Crystal record: Mg5PdZn (P4/mmm)

Mg5PdZn was derived from Mg5PdIn (P4/mmm) by replacing In by Zn.

r2SCAN: meta-GGA DFT, gave the structure
HSE06: hybrid DFT, relaxed for itself
PBEsol: plane-wave DFT, relaxed for itself
PET-OMat-S: machine-learned potential, relaxed for itself

Computing times, on virtual CPUs of a shared AMD EPYC server
Method | k-points | One run
r2SCAN | 8×8×5 | 37 s on 1 CPU
PBEsol | 8×8×5 | 25 s on 1 CPU
r2SCAN+SOC | 8×8×5 | 36 s on 2 CPUs
HISS | 7×7×4 | 35 s on 4 CPUs
HSE06 | 7×7×4 | 38 s on 4 CPUs
PET-OMat-S | n/a | under 1 s on 1 CPU
One run is the wall time to compute the 7-atom cell from scratch, at fixed geometry with those k-points, plus any analysis of its bands, orbitals and charges, which differs between methods.

A machine-learned potential finds that this structure, once disturbed, distorts and gains at least 6 meV per atom. HSE06 tends to make a metal's bands too wide and its moments too large, so a GGA is often nearer to measurement. The density of states is a broadened average over interpolated bands, and can be 20% or more from the value at the Fermi level itself.

Formation energy (eV/atom): r2SCAN gives −0.222, HSE06 gives −0.265, PBEsol gives −0.209, PET-OMat-S gives −0.232
Volume per atom (Å³): r2SCAN gives 19.93, HSE06 gives 20.27, PBEsol gives 19.80, PET-OMat-S gives 20.39
Bulk modulus (GPa): HSE06 gives 50, PBEsol gives 52, PET-OMat-S gives 49
Density of states at E_F (states/eV per atom): r2SCAN gives 0.36, HSE06 gives 0.31, PBEsol gives 0.38
Shear modulus (GPa): PBEsol gives 28, PET-OMat-S gives 25
Debye temperature from elasticity (K): PBEsol gives 348, PET-OMat-S gives 327

It has no band gap in r2SCAN. It has none in HISS or HSE06 either.

At 0 K, PBEsol finds no imaginary vibration at the zone centre, though PET-OMat-S finds it unstable, with imaginary vibration in a supercell of 56 atoms (down to 75i cm⁻¹).

{"space_group": "P4/mmm (No. 123)", "abc_angstrom": [4.53, 4.53, 6.797], "angles": [90, 90, 90], "sites": [["Mg", "1a", 0, 0, 0], ["Mg", "4i", 0, 0.5, 0.2831], ["Pd", "1b", 0, 0, 0.5], ["Zn", "1c", 0.5, 0.5, 0]]}